Computed properties of Zn6Te3S2Se (P-4m2)

Zn6Te3S2Se was modelled from Cd6S5Se (P-4m2; itself made from CdS by substitution) by replacing Cd by Zn, then replacing 60% of the S by Te in an ordered pattern.

How was it computed?
Structure relaxed by PBEsol in our DFT code. Also run on that structure: the hybrid PBE0@PBE (GPAW). Relaxed separately: the machine-learned potential PET-OMAD-S.

Computing times, on virtual CPUs of a shared Intel Xeon (Granite Rapids) server
Method | k-points | One run
PBEsol (our DFT code) | 6×6×2 | 2.5 min on 1 CPU
mBJ (VASP) | 6×6×2 | not given
PBE0@PBE (GPAW) | 4×4×1 | not given
PET-OMAD-S | n/a | under 1 s on 1 CPU
One run is the wall time to compute the 12-atom cell from scratch, at fixed geometry with those k-points, plus any analysis of its bands, orbitals and charges, which differs between methods.

Spin-orbit coupling is left out of the properties listed below, though the crystal holds Te. The formation energy's elemental references include the S8 molecule.

Where are the atoms?
The crystal is tetragonal (P-4m2). Its primitive cell in fractional coordinates:
a, b, c = 4.084, 4.084, 17.197 Å; α, β, γ = 90°, 90°, 90°
Te 0.5 0.5 0
Te 0.5 0.5 0.3277
Te 0.5 0.5 0.6723
S 0 0 0.1638
S 0 0 0.8362
Se 0 0 0.5
Zn 0.5 0 0.7649
Zn 0 0.5 0.9076
Zn 0.5 0 0.0924
Zn 0 0.5 0.2351
Zn 0.5 0 0.42
Zn 0 0.5 0.58

What does the calculation predict?
Property | Method and value
Band gap (eV) | PBEsol gives 0.91, PBE0@PBE gives 2.59
Formation energy (eV/atom) | PBEsol gives −0.537, PET-OMAD-S gives −0.542
Volume per atom (Å³) | PBEsol gives 23.90, PET-OMAD-S gives 23.95
Bulk modulus (GPa) | PET-OMAD-S gives 58
Harmonic-mean electron mass (m_e) | PBEsol gives 0.108
Harmonic-mean hole mass (m_e) | PBEsol gives 0.21

In PBEsol the gap is direct. The force field Stillinger-Weber disagrees on the bulk modulus, giving 84 GPa.

What is known of its stability?
At 0 K, PET-OMAD-S finds no imaginary vibration in a supercell of 48 atoms. Its PBEsol energy of mixing from Zn6S5Se and Zn6Te5Se in the P-4m2 structure is +43 meV/atom.